Relaxed structures: Rh2NiAl3

In Rh2NiAl3, a fraction x of the Rh atoms was replaced by Pt. Every composition used one cell of 12 atoms with 4 of these sites, and the atoms and the lattice relaxed.

Rh2NiAl3 (P4/mmm), relaxed in r2SCAN (our DFT code):
{"group": "P4/mmm", "cell": {"a": 2.961, "c": 8.728}, "sites": [["Al", "1d", 0.5, 0.5, 0.5], ["Al", "2h", 0.5, 0.5, 0.1566], ["Ni", "1a", 0, 0, 0], ["Rh", "2g", 0, 0, 0.328]]}

Rh2NiAl3 (P4/mmm), relaxed in PBEsol (our DFT code):
{"group": "P4/mmm", "cell": {"a": 2.949, "c": 8.759}, "sites": [["Al", "1d", 0.5, 0.5, 0.5], ["Al", "2h", 0.5, 0.5, 0.1569], ["Ni", "1a", 0, 0, 0], ["Rh", "2g", 0, 0, 0.3282]]}

Rh2NiAl3 (P4/mmm), relaxed in optB88-vdW (VASP):
{"group": "P4/mmm", "cell": {"a": 2.973, "c": 8.846}, "sites": [["Al", "1d", 0.5, 0.5, 0.5], ["Al", "2h", 0.5, 0.5, 0.1568], ["Ni", "1a", 0, 0, 0], ["Rh", "2g", 0, 0, 0.3281]]}

Rh2NiAl3 (P4/mmm), relaxed in OFR2 (VASP):
{"group": "P4/mmm", "cell": {"a": 2.951, "c": 8.73}, "sites": [["Al", "1d", 0.5, 0.5, 0.5], ["Al", "2h", 0.5, 0.5, 0.1564], ["Ni", "1a", 0, 0, 0], ["Rh", "2g", 0, 0, 0.3281]]}

Rh2NiAl3 (P4/mmm), relaxed in r2SCAN+rVV10 (our DFT code):
{"group": "P4/mmm", "cell": {"a": 2.954, "c": 8.708}, "sites": [["Al", "1d", 0.5, 0.5, 0.5], ["Al", "2h", 0.5, 0.5, 0.1565], ["Ni", "1a", 0, 0, 0], ["Rh", "2g", 0, 0, 0.328]]}

Rh2NiAl3 (P4/mmm), relaxed in HSE06 (our DFT code):
{"group": "P4/mmm", "cell": {"a": 2.97, "c": 8.613}, "sites": [["Al", "1d", 0.5, 0.5, 0.5], ["Al", "2h", 0.5, 0.5, 0.1562], ["Ni", "1a", 0, 0, 0], ["Rh", "2g", 0, 0, 0.3279]]}

Rh2NiAl3 (P4/mmm), relaxed in HSE12s (our DFT code):
{"group": "P4/mmm", "cell": {"a": 2.962, "c": 8.58}, "sites": [["Al", "1d", 0.5, 0.5, 0.5], ["Al", "2h", 0.5, 0.5, 0.1561], ["Ni", "1a", 0, 0, 0], ["Rh", "2g", 0, 0, 0.3279]]}

PtRh3Ni2Al6 (I4mm), relaxed in PBEsol (our DFT code):
{"group": "I4mm", "cell": {"a": 4.12, "c": 18.218}, "sites": [["Al", "4b", 0, 0.5, 0.0758], ["Al", "4b", 0, 0.5, 0.253], ["Al", "4b", 0, 0.5, 0.4213], ["Ni", "2a", 0, 0, 0.5004], ["Ni", "2a", 0, 0, 0.9969], ["Pt", "2a", 0, 0, 0.1646], ["Rh", "2a", 0, 0, 0.3373], ["Rh", "2a", 0, 0, 0.6656], ["Rh", "2a", 0, 0, 0.8351]]}

PtRh3Ni2Al6 (I4mm), relaxed in r2SCAN+rVV10 (our DFT code):
{"group": "I4mm", "cell": {"a": 4.121, "c": 18.16}, "sites": [["Al", "4b", 0, 0.5, 0.0757], ["Al", "4b", 0, 0.5, 0.2529], ["Al", "4b", 0, 0.5, 0.4214], ["Ni", "2a", 0, 0, 0.5004], ["Ni", "2a", 0, 0, 0.997], ["Pt", "2a", 0, 0, 0.1646], ["Rh", "2a", 0, 0, 0.3371], ["Rh", "2a", 0, 0, 0.6655], ["Rh", "2a", 0, 0, 0.8351]]}

PtRhNiAl3 (I4/mmm), relaxed in PBEsol (our DFT code):
{"group": "I4/mmm", "cell": {"a": 4.08, "c": 18.817}, "sites": [["Al", "4d", 0, 0.5, 0.25], ["Al", "8g", 0, 0.5, 0.0755], ["Ni", "2a", 0, 0, 0], ["Ni", "2b", 0, 0, 0.5], ["Pt", "4e", 0, 0, 0.1641], ["Rh", "4e", 0, 0, 0.3381]]}

PtRhNiAl3 (I4/mmm), relaxed in optB88-vdW (VASP):
{"group": "I4/mmm", "cell": {"a": 4.116, "c": 19.016}, "sites": [["Al", "4d", 0, 0.5, 0.25], ["Al", "8g", 0, 0.5, 0.0753], ["Ni", "2a", 0, 0, 0], ["Ni", "2b", 0, 0, 0.5], ["Pt", "4e", 0, 0, 0.1645], ["Rh", "4e", 0, 0, 0.3387]]}

PtRhNiAl3 (I4/mmm), relaxed in OFR2 (VASP):
{"group": "I4/mmm", "cell": {"a": 4.069, "c": 18.872}, "sites": [["Al", "4d", 0, 0.5, 0.25], ["Al", "8g", 0, 0.5, 0.0754], ["Ni", "2a", 0, 0, 0], ["Ni", "2b", 0, 0, 0.5], ["Pt", "4e", 0, 0, 0.164], ["Rh", "4e", 0, 0, 0.3383]]}

PtRhNiAl3 (I4/mmm), relaxed in r2SCAN+rVV10 (our DFT code):
{"group": "I4/mmm", "cell": {"a": 4.088, "c": 18.691}, "sites": [["Al", "4d", 0, 0.5, 0.25], ["Al", "8g", 0, 0.5, 0.0754], ["Ni", "2a", 0, 0, 0], ["Ni", "2b", 0, 0, 0.5], ["Pt", "4e", 0, 0, 0.1642], ["Rh", "4e", 0, 0, 0.3377]]}

PtRhNiAl3 (I4/mmm), relaxed in HSE06 (our DFT code):
{"group": "I4/mmm", "cell": {"a": 4.093, "c": 18.702}, "sites": [["Al", "4d", 0, 0.5, 0.25], ["Al", "8g", 0, 0.5, 0.0756], ["Ni", "2a", 0, 0, 0], ["Ni", "2b", 0, 0, 0.5], ["Pt", "4e", 0, 0, 0.1646], ["Rh", "4e", 0, 0, 0.3366]]}

PtRhNiAl3 (I4/mmm), relaxed in HSE12s (our DFT code):
{"group": "I4/mmm", "cell": {"a": 4.087, "c": 18.616}, "sites": [["Al", "4d", 0, 0.5, 0.25], ["Al", "8g", 0, 0.5, 0.0754], ["Ni", "2a", 0, 0, 0], ["Ni", "2b", 0, 0, 0.5], ["Pt", "4e", 0, 0, 0.1647], ["Rh", "4e", 0, 0, 0.3361]]}

Pt3RhNi2Al6 (I4mm), relaxed in PBEsol (our DFT code):
{"group": "I4mm", "cell": {"a": 4.081, "c": 19.158}, "sites": [["Al", "4b", 0, 0.5, 0.0728], ["Al", "4b", 0, 0.5, 0.2531], ["Al", "4b", 0, 0.5, 0.4244], ["Ni", "2a", 0, 0, 0.4975], ["Ni", "2a", 0, 0, 0.9979], ["Pt", "2a", 0, 0, 0.1538], ["Pt", "2a", 0, 0, 0.3399], ["Pt", "2a", 0, 0, 0.6723], ["Rh", "2a", 0, 0, 0.8381]]}

Pt3RhNi2Al6 (I4mm), relaxed in r2SCAN+rVV10 (our DFT code):
{"group": "I4mm", "cell": {"a": 4.079, "c": 19.133}, "sites": [["Al", "4b", 0, 0.5, 0.0727], ["Al", "4b", 0, 0.5, 0.2531], ["Al", "4b", 0, 0.5, 0.4245], ["Ni", "2a", 0, 0, 0.4973], ["Ni", "2a", 0, 0, 0.9977], ["Pt", "2a", 0, 0, 0.1534], ["Pt", "2a", 0, 0, 0.34], ["Pt", "2a", 0, 0, 0.6727], ["Rh", "2a", 0, 0, 0.8382]]}

Pt2NiAl3 (P4/mmm), relaxed in r2SCAN (our DFT code):
{"group": "P4/mmm", "cell": {"a": 2.996, "c": 9.049}, "sites": [["Al", "1d", 0.5, 0.5, 0.5], ["Al", "2h", 0.5, 0.5, 0.1506], ["Ni", "1a", 0, 0, 0], ["Pt", "2g", 0, 0, 0.3256]]}

Pt2NiAl3 (P4/mmm), relaxed in PBEsol (our DFT code):
{"group": "P4/mmm", "cell": {"a": 2.995, "c": 9.016}, "sites": [["Al", "1d", 0.5, 0.5, 0.5], ["Al", "2h", 0.5, 0.5, 0.1507], ["Ni", "1a", 0, 0, 0], ["Pt", "2g", 0, 0, 0.3257]]}

Pt2NiAl3 (P4/mmm), relaxed in r2SCAN+rVV10 (our DFT code):
{"group": "P4/mmm", "cell": {"a": 2.99, "c": 9.022}, "sites": [["Al", "1d", 0.5, 0.5, 0.5], ["Al", "2h", 0.5, 0.5, 0.1505], ["Ni", "1a", 0, 0, 0], ["Pt", "2g", 0, 0, 0.3258]]}
